Relaxed structures: In4Ga3As3Sb4

In In4Ga3As3Sb4 at 1.5 GPa, every As atom was replaced by N or P. Each began in the structure of In4Ga3As3Sb4, and the atoms and the lattice relaxed at 1.5 GPa within its symmetry.

In4Ga3As3Sb4 (Cm), at 1.5 GPa, relaxed in LDA (SIESTA):
{"group": "Cm", "cell": {"a": 18.761, "b": 4.298, "c": 10.504, "beta": 112.23}, "sites": [["As", "2a", 0.1482, 0, 0.1935], ["As", "2a", 0.2791, 0, 0.6073], ["As", "2a", 0.4988, 0.5, 0.7556], ["Ga", "2a", 0.1484, 0, 0.4272], ["Ga", "2a", 0.28, 0, 0.8408], ["Ga", "2a", 0.4296, 0, 0.2795], ["In", "2a", 0.0078, 0, 0.0096], ["In", "2a", 0.0623, 0.5, 0.7035], ["In", "2a", 0.2157, 0.5, 0.1508], ["In", "2a", 0.3549, 0.5, 0.5886], ["Sb", "2a", 0.0737, 0.5, 0.448], ["Sb", "2a", 0.2137, 0.5, 0.8858], ["Sb", "2a", 0.3668, 0.5, 0.333], ["Sb", "2a", 0.4209, 0, 0.0266]]}

In4Ga3N3Sb4 (Cm), at 1.5 GPa, relaxed in r2SCAN (VASP):
{"group": "Cm", "cell": {"a": 17.512, "b": 3.99, "c": 9.766, "beta": 113.42}, "sites": [["Ga", "2a", 0.1699, 0, 0.4189], ["Ga", "2a", 0.2653, 0, 0.7849], ["Ga", "2a", 0.433, 0, 0.2711], ["In", "2a", 0.0304, 0, 0.0093], ["In", "2a", 0.0359, 0.5, 0.7071], ["In", "2a", 0.2053, 0.5, 0.1731], ["In", "2a", 0.3549, 0.5, 0.6265], ["N", "2a", 0.153, 0, 0.2016], ["N", "2a", 0.2816, 0, 0.5989], ["N", "2a", 0.4909, 0.5, 0.7604], ["Sb", "2a", 0.0854, 0.5, 0.4589], ["Sb", "2a", 0.2059, 0.5, 0.8842], ["Sb", "2a", 0.3707, 0.5, 0.3547], ["Sb", "2a", 0.4179, 0, 0.0004]]}

In4Ga3N3Sb4 (Cm), at 1.5 GPa, relaxed in PBEsol (VASP):
{"group": "Cm", "cell": {"a": 17.573, "b": 3.938, "c": 9.761, "beta": 114.27}, "sites": [["Ga", "2a", 0.1706, 0, 0.4164], ["Ga", "2a", 0.2618, 0, 0.7784], ["Ga", "2a", 0.433, 0, 0.2683], ["In", "2a", 0.0309, 0, 0.0102], ["In", "2a", 0.0348, 0.5, 0.7076], ["In", "2a", 0.2075, 0.5, 0.1757], ["In", "2a", 0.3545, 0.5, 0.6293], ["N", "2a", 0.1538, 0, 0.2016], ["N", "2a", 0.2812, 0, 0.5966], ["N", "2a", 0.4908, 0.5, 0.7618], ["Sb", "2a", 0.0856, 0.5, 0.462], ["Sb", "2a", 0.2063, 0.5, 0.8855], ["Sb", "2a", 0.3738, 0.5, 0.3606], ["Sb", "2a", 0.4154, 0, 0.9958]]}

In4Ga3N3Sb4 (Cm), at 1.5 GPa, relaxed in LDA (SIESTA):
{"group": "Cm", "cell": {"a": 17.453, "b": 3.938, "c": 9.705, "beta": 113.86}, "sites": [["Ga", "2a", 0.1703, 0, 0.4177], ["Ga", "2a", 0.2632, 0, 0.7821], ["Ga", "2a", 0.433, 0, 0.2693], ["In", "2a", 0.0307, 0, 0.0102], ["In", "2a", 0.0352, 0.5, 0.7066], ["In", "2a", 0.2071, 0.5, 0.1743], ["In", "2a", 0.3545, 0.5, 0.6282], ["N", "2a", 0.1536, 0, 0.2013], ["N", "2a", 0.2815, 0, 0.5976], ["N", "2a", 0.4908, 0.5, 0.7612], ["Sb", "2a", 0.0857, 0.5, 0.4608], ["Sb", "2a", 0.2055, 0.5, 0.8849], ["Sb", "2a", 0.3724, 0.5, 0.3586], ["Sb", "2a", 0.4165, 0, 0.9971]]}

In4Ga3P3Sb4 (Cm), at 1.5 GPa, relaxed in r2SCAN (VASP):
{"group": "Cm", "cell": {"a": 18.665, "b": 4.273, "c": 10.425, "beta": 112.36}, "sites": [["Ga", "2a", 0.1525, 0, 0.4258], ["Ga", "2a", 0.2777, 0, 0.8319], ["Ga", "2a", 0.4303, 0, 0.2783], ["In", "2a", 0.0113, 0, 0.0098], ["In", "2a", 0.0576, 0.5, 0.7036], ["In", "2a", 0.2141, 0.5, 0.1544], ["In", "2a", 0.355, 0.5, 0.5962], ["P", "2a", 0.1489, 0, 0.1947], ["P", "2a", 0.2795, 0, 0.6063], ["P", "2a", 0.4975, 0.5, 0.7563], ["Sb", "2a", 0.0758, 0.5, 0.449], ["Sb", "2a", 0.2119, 0.5, 0.8846], ["Sb", "2a", 0.3674, 0.5, 0.3368], ["Sb", "2a", 0.4205, 0, 0.0223]]}

In4Ga3P3Sb4 (Cm), at 1.5 GPa, relaxed in PBEsol (VASP):
{"group": "Cm", "cell": {"a": 18.571, "b": 4.254, "c": 10.375, "beta": 112.36}, "sites": [["Ga", "2a", 0.1526, 0, 0.4258], ["Ga", "2a", 0.2771, 0, 0.8311], ["Ga", "2a", 0.4299, 0, 0.2773], ["In", "2a", 0.0118, 0, 0.0106], ["In", "2a", 0.057, 0.5, 0.7028], ["In", "2a", 0.2145, 0.5, 0.155], ["In", "2a", 0.3551, 0.5, 0.5974], ["P", "2a", 0.1492, 0, 0.1949], ["P", "2a", 0.2796, 0, 0.6059], ["P", "2a", 0.4978, 0.5, 0.7569], ["Sb", "2a", 0.0757, 0.5, 0.4486], ["Sb", "2a", 0.2115, 0.5, 0.8847], ["Sb", "2a", 0.3679, 0.5, 0.3382], ["Sb", "2a", 0.4202, 0, 0.0209]]}

In4Ga3P3Sb4 (Cm), at 1.5 GPa, relaxed in LDA (SIESTA):
{"group": "Cm", "cell": {"a": 18.489, "b": 4.237, "c": 10.331, "beta": 112.31}, "sites": [["Ga", "2a", 0.1524, 0, 0.4261], ["Ga", "2a", 0.2775, 0, 0.8321], ["Ga", "2a", 0.4298, 0, 0.2776], ["In", "2a", 0.0115, 0, 0.0101], ["In", "2a", 0.0576, 0.5, 0.7029], ["In", "2a", 0.2144, 0.5, 0.1545], ["In", "2a", 0.3551, 0.5, 0.5969], ["P", "2a", 0.1491, 0, 0.1946], ["P", "2a", 0.2797, 0, 0.6061], ["P", "2a", 0.4979, 0.5, 0.7565], ["Sb", "2a", 0.0756, 0.5, 0.4486], ["Sb", "2a", 0.2116, 0.5, 0.8849], ["Sb", "2a", 0.3674, 0.5, 0.3377], ["Sb", "2a", 0.4204, 0, 0.0214]]}
